HgPd2Cu3 (P-3m1)

This crystal was built from AuCu (P4/mmm) by replacing Au by Pd, then replacing 33.3% of the Pd by Hg in an ordered pattern.

The geometry is from r2SCAN (our DFT code, 500 eV cutoff) under symmetry constraints. Values from the hybrid HSE06 (our DFT code) and the machine-learned potential PET-OMat-S follow a separate relaxation.

Computing times, on virtual CPUs of a shared AMD EPYC server
Method | k-points | One run
r2SCAN (our DFT code) | 10×10×7 | 55 s on 1 CPU
TM (VASP) | 10×10×7 | not given
rSCAN (Quantum ESPRESSO) | 10×10×7 | not given
HSE06 (our DFT code) | 8×8×6 | 60 s on 6 CPUs
PET-OMat-S | n/a | under 1 s on 1 CPU
One run is the wall time to compute the 6-atom cell from scratch, at fixed geometry with those k-points, plus any analysis of its bands, orbitals and charges, which differs between methods.

A machine-learned potential finds that this structure, once disturbed, distorts and gains at least 19 meV per atom. HSE06 tends to make a metal's bands too wide and its moments too large, so a GGA is often nearer to measurement. The density of states is a broadened average over interpolated bands, and can be 20% or more from the value at the Fermi level itself.

The crystal is trigonal (P-3m1). Its primitive cell in POSCAR format:
HgPd2Cu3
1.0
3.0345 0 3.0345
0 3.0345 3.0345
-3.0475 -3.0475 3.0475
Cu Hg Pd
3 1 2
Direct
0 0 0.0158
0.3333 0.3333 0.3333
0.6667 0.6667 0.6509
0.3333 0.3333 0.8333
0.6667 0.6667 0.1627
0 0 0.5039

Method | Formation energy (eV/atom) | Volume per atom (Å³) | Density of states within 0.4 eV of E_F (states/eV per atom)
r2SCAN | −0.070 | 14.03 | 0.33
HSE06 | −0.178 | 14.33 | 0.26
PET-OMat-S | −0.055 | 14.50 | n/a

It has no band gap in r2SCAN. It has none in HSE06 either.

At 0 K, r2SCAN finds no imaginary vibration at the zone centre, though PBEsol in our DFT code finds it unstable against strain.